Relaxed structures: NbMo7

Shear strain was applied to NbMo7 between [100] and [001]. The strain is the decrease of the right angle between them, in hundredths of a radian. Indices refer to the conventional cell of the ordered crystal (P4/mmm). On the cubic axes of the simpler crystal in which Nb and Mo aren't told apart, [001] is of the type <100> and [100] is of the type <110>. Only the atoms relaxed in the strained cells.

NbMo7 (P4/mmm), relaxed in PBEsol (GPAW):
{"group": "P4/mmm", "cell": {"a": 4.443, "c": 6.299}, "sites": [["Mo", "1b", 0, 0, 0.5], ["Mo", "1c", 0.5, 0.5, 0], ["Mo", "1d", 0.5, 0.5, 0.5], ["Mo", "4i", 0, 0.5, 0.2522], ["Nb", "1a", 0, 0, 0]]}

NbMo7 (P4/mmm), +1.2% shear strain between [100] and [001], relaxed in r2SCAN (VASP):
{"group": "P2/m", "cell": {"a": 4.48, "b": 4.48, "c": 6.353, "beta": 90.69}, "sites": [["Mo", "1c", 0, 0, 0.5], ["Mo", "1e", 0.5, 0.5, 0], ["Mo", "1h", 0.5, 0.5, 0.5], ["Mo", "2m", 0.4999, 0, 0.2525], ["Mo", "2n", 0.0002, 0.5, 0.7475], ["Nb", "1a", 0, 0, 0]]}

NbMo7 (P4/mmm), +1.2% shear strain between [100] and [001], relaxed in PBEsol (GPAW):
{"group": "P2/m", "cell": {"a": 4.443, "b": 4.443, "c": 6.299, "beta": 90.69}, "sites": [["Mo", "1c", 0, 0, 0.5], ["Mo", "1e", 0.5, 0.5, 0], ["Mo", "1h", 0.5, 0.5, 0.5], ["Mo", "2m", 0.4999, 0, 0.2522], ["Mo", "2n", 0.0002, 0.5, 0.7478], ["Nb", "1a", 0, 0, 0]]}

NbMo7 (P4/mmm), +2.4% shear strain between [100] and [001], relaxed in r2SCAN (VASP):
{"group": "P2/m", "cell": {"a": 4.48, "b": 4.48, "c": 6.353, "beta": 91.38}, "sites": [["Mo", "1c", 0, 0, 0.5], ["Mo", "1e", 0.5, 0.5, 0], ["Mo", "1h", 0.5, 0.5, 0.5], ["Mo", "2m", 0.4999, 0, 0.2525], ["Mo", "2n", 0.0005, 0.5, 0.7475], ["Nb", "1a", 0, 0, 0]]}

NbMo7 (P4/mmm), +2.4% shear strain between [100] and [001], relaxed in PBEsol (GPAW):
{"group": "P2/m", "cell": {"a": 4.444, "b": 4.443, "c": 6.299, "beta": 91.38}, "sites": [["Mo", "1c", 0, 0, 0.5], ["Mo", "1e", 0.5, 0.5, 0], ["Mo", "1h", 0.5, 0.5, 0.5], ["Mo", "2m", 0.4998, 0, 0.2522], ["Mo", "2n", 0.0004, 0.5, 0.7478], ["Nb", "1a", 0, 0, 0]]}

NbMo7 (P4/mmm), +3.6% shear strain between [100] and [001], relaxed in r2SCAN (VASP):
{"group": "P2/m", "cell": {"a": 4.481, "b": 4.48, "c": 6.354, "beta": 92.06}, "sites": [["Mo", "1c", 0, 0, 0.5], ["Mo", "1e", 0.5, 0.5, 0], ["Mo", "1h", 0.5, 0.5, 0.5], ["Mo", "2m", 0.4998, 0, 0.2525], ["Mo", "2n", 0.0007, 0.5, 0.7475], ["Nb", "1a", 0, 0, 0]]}

NbMo7 (P4/mmm), +3.6% shear strain between [100] and [001], relaxed in PBEsol (GPAW):
{"group": "P2/m", "cell": {"a": 4.444, "b": 4.443, "c": 6.3, "beta": 92.06}, "sites": [["Mo", "1c", 0, 0, 0.5], ["Mo", "1e", 0.5, 0.5, 0], ["Mo", "1h", 0.5, 0.5, 0.5], ["Mo", "2m", 0.4998, 0, 0.2522], ["Mo", "2n", 0.0006, 0.5, 0.7478], ["Nb", "1a", 0, 0, 0]]}
